Relaxed structures: CrAu8

In CrAu8, every Cr atom was replaced by Fe, Mo or W. Each began in the structure of CrAu8, and the atoms and the lattice relaxed within its symmetry.

CrAu8 (I4/mmm), spin-polarized, relaxed in PBEsol (VASP):
{"group": "I4/mmm", "cell": {"a": 8.619, "c": 4.057}, "sites": [["Au", "8h", 0.1634, 0.1634, 0.5], ["Au", "8i", 0, 0.3304, 0], ["Cr", "2a", 0, 0, 0]]}
